Monoclinic BaSrF2I2 from first principles

The starting structure is that of SrI2 (Pnma), with half of the Sr replaced by Ba and half of the I replaced by F in one ordered arrangement.

The geometry is from PBEsol (VASP, 520 eV cutoff) under symmetry constraints. Single-point runs followed with the hybrid HSE06@PBE (GPAW) and GLLB-SC (GPAW). Values from the machine-learned potential SevenNet-0 follow a separate relaxation.

Computing times, on virtual CPUs of a shared server
Method | k-points | One run
PBEsol (VASP) | 4×6×2 | not given
GLLB-SC (GPAW) | 4×6×2 | 9.5 min on 2 CPUs
HSE06@PBE (GPAW) | 2×3×1 | 82 s on 4 CPUs
SevenNet-0 | n/a | under 1 s on 1 CPU
One run is the wall time to compute the 12-atom cell from scratch, at fixed geometry with those k-points, plus any analysis of its bands, orbitals and charges, which differs between methods.

Spin-orbit coupling is left out of the properties listed below, though the crystal holds I. The formation energy's elemental references include the I2 molecule.

Band gap (eV): PBEsol gives 4.01, HSE06@PBE gives 5.07, GLLB-SC gives 7.41
Formation energy (eV/atom): PBEsol gives −2.910, SevenNet-0 gives −2.906
Volume per atom (Å³): PBEsol gives 34.37, SevenNet-0 gives 35.52
Bulk modulus (GPa): SevenNet-0 gives 17
Harmonic-mean electron mass (m_e): PBEsol gives 0.348
Highest TO phonon at Γ (cm⁻¹): PBEsol gives 347, SevenNet-0 gives 321

In PBEsol the gap is direct; the valence edge is mainly I p.

At 0 K, PBEsol finds almost no stiffness against one strain.

{"space_group": "P21/m (No. 11)", "abc_angstrom": [7.632, 4.559, 11.965], "angles": [90, 97.84, 90], "sites": [["F", "2e", 0.6964, 0.25, 0.2719], ["F", "2e", 0.1295, 0.25, 0.7847], ["Sr", "2e", 0.9579, 0.25, 0.1846], ["I", "2e", 0.271, 0.25, 0.4057], ["I", "2e", 0.2417, 0.75, 0.0783], ["Ba", "2e", 0.4209, 0.25, 0.6948]]}

Ba has 3 F at 2.50 to 2.60 and 4 I at 3.48 to 3.60 Å; Sr has 3 F at 2.38 to 2.42 and 4 I at 3.30 to 3.50 Å.